Relaxed structures: HfSnSi2O8

Biaxial strain was applied to HfSnSi2O8 in the (010) plane. Positive strain is tensile. Indices refer to the conventional cell of the ordered crystal (P2). The atoms and the rest of the lattice relaxed, so that the only stress is the imposed one.

HfSnSi2O8 (P2), relaxed in PBE (VASP):
{"group": "P2", "cell": {"a": 5.323, "b": 5.386, "c": 5.324, "beta": 117.47}, "sites": [["Hf", "1d", 0.5, 0.7636, 0.5], ["O", "2e", 0.1834, 0.2317, 0.8984], ["O", "2e", 0.1878, 0.0187, 0.4025], ["O", "2e", 0.267, 0.4801, 0.5636], ["O", "2e", 0.2676, 0.7727, 0.0633], ["Si", "1a", 0, 0.0035, 0], ["Si", "1b", 0, 0.2437, 0.5], ["Sn", "1c", 0.5, 0.4829, 0]]}

HfSnSi2O8 (P2), -1% biaxial strain in the (010) plane, relaxed in PBE (VASP):
{"group": "P2", "cell": {"a": 5.269, "b": 5.438, "c": 5.271, "beta": 117.47}, "sites": [["Hf", "1d", 0.5, 0.7633, 0.5], ["O", "2e", 0.185, 0.2311, 0.8992], ["O", "2e", 0.1891, 0.0192, 0.403], ["O", "2e", 0.2662, 0.4793, 0.5603], ["O", "2e", 0.2671, 0.7735, 0.0599], ["Si", "1a", 0, 0.0038, 0], ["Si", "1b", 0, 0.2434, 0.5], ["Sn", "1c", 0.5, 0.4833, 0]]}

HfSnSi2O8 (P2), -1% biaxial strain in the (010) plane, relaxed in r2SCAN (VASP):
{"group": "P2", "cell": {"a": 5.193, "b": 5.386, "c": 5.217, "beta": 117.5}, "sites": [["Hf", "1d", 0.5, 0.2358, 0.5], ["O", "2e", 0.056, 0.2279, 0.2655], ["O", "2e", 0.0978, 0.769, 0.8129], ["O", "2e", 0.4039, 0.9801, 0.1891], ["O", "2e", 0.4414, 0.5208, 0.7347], ["Si", "1a", 0, 0.9962, 0], ["Si", "1c", 0.5, 0.7553, 0], ["Sn", "1b", 0, 0.517, 0.5]]}

HfSnSi2O8 (P2), +1% biaxial strain in the (010) plane, relaxed in PBE (VASP):
{"group": "P2", "cell": {"a": 5.376, "b": 5.335, "c": 5.377, "beta": 117.47}, "sites": [["Hf", "1d", 0.5, 0.7639, 0.5], ["O", "2e", 0.1818, 0.2323, 0.8976], ["O", "2e", 0.1867, 0.0182, 0.4022], ["O", "2e", 0.2677, 0.4808, 0.5668], ["O", "2e", 0.2681, 0.7718, 0.0667], ["Si", "1a", 0, 0.0033, 0], ["Si", "1b", 0, 0.2439, 0.5], ["Sn", "1c", 0.5, 0.4825, 0]]}

HfSnSi2O8 (P2), +1% biaxial strain in the (010) plane, relaxed in r2SCAN (VASP):
{"group": "P2", "cell": {"a": 5.298, "b": 5.283, "c": 5.322, "beta": 117.5}, "sites": [["Hf", "1d", 0.5, 0.2352, 0.5], ["O", "2e", 0.0629, 0.2296, 0.2667], ["O", "2e", 0.0993, 0.7678, 0.816], ["O", "2e", 0.4026, 0.9811, 0.1864], ["O", "2e", 0.4348, 0.5193, 0.7332], ["Si", "1a", 0, 0.9968, 0], ["Si", "1c", 0.5, 0.7548, 0], ["Sn", "1b", 0, 0.5177, 0.5]]}

HfSnSi2O8 (P2), +2% biaxial strain in the (010) plane, relaxed in PBE (VASP):
{"group": "P2", "cell": {"a": 5.429, "b": 5.284, "c": 5.43, "beta": 117.47}, "sites": [["Hf", "1d", 0.5, 0.7644, 0.5], ["O", "2e", 0.1803, 0.2328, 0.897], ["O", "2e", 0.1857, 0.0178, 0.4022], ["O", "2e", 0.2685, 0.4816, 0.57], ["O", "2e", 0.2686, 0.771, 0.0701], ["Si", "1a", 0, 0.003, 0], ["Si", "1b", 0, 0.244, 0.5], ["Sn", "1c", 0.5, 0.4821, 0]]}

HfSnSi2O8 (P2), +2% biaxial strain in the (010) plane, relaxed in r2SCAN (VASP):
{"group": "P2", "cell": {"a": 5.351, "b": 5.232, "c": 5.375, "beta": 117.5}, "sites": [["Hf", "1d", 0.5, 0.2348, 0.5], ["O", "2e", 0.0664, 0.2305, 0.2673], ["O", "2e", 0.0998, 0.7673, 0.8173], ["O", "2e", 0.4024, 0.9815, 0.1853], ["O", "2e", 0.4314, 0.5184, 0.7325], ["Si", "1a", 0, 0.997, 0], ["Si", "1c", 0.5, 0.7546, 0], ["Sn", "1b", 0, 0.5181, 0.5]]}

HfSnSi2O8 (P2), +2% biaxial strain in the (010) plane, other dimensions held, relaxed in PBE (VASP):
{"group": "P2", "cell": {"a": 5.429, "b": 5.386, "c": 5.43, "beta": 117.47}, "sites": [["Hf", "1d", 0.5, 0.7644, 0.5], ["O", "2e", 0.1807, 0.2319, 0.8956], ["O", "2e", 0.1866, 0.0183, 0.4014], ["O", "2e", 0.2692, 0.7723, 0.0701], ["O", "2e", 0.2695, 0.4812, 0.57], ["Si", "1a", 0, 0.0032, 0], ["Si", "1b", 0, 0.2431, 0.5], ["Sn", "1c", 0.5, 0.4818, 0]]}

HfSnSi2O8 (P2), +2% biaxial strain in the (010) plane, other dimensions held, relaxed in r2SCAN (VASP):
{"group": "P2", "cell": {"a": 5.351, "b": 5.334, "c": 5.375, "beta": 117.5}, "sites": [["Hf", "1d", 0.5, 0.2348, 0.5], ["O", "2e", 0.0663, 0.2293, 0.2679], ["O", "2e", 0.1012, 0.7681, 0.8169], ["O", "2e", 0.4015, 0.981, 0.1862], ["O", "2e", 0.4315, 0.519, 0.7316], ["Si", "1a", 0, 0.9966, 0], ["Si", "1c", 0.5, 0.7554, 0], ["Sn", "1b", 0, 0.5182, 0.5]]}
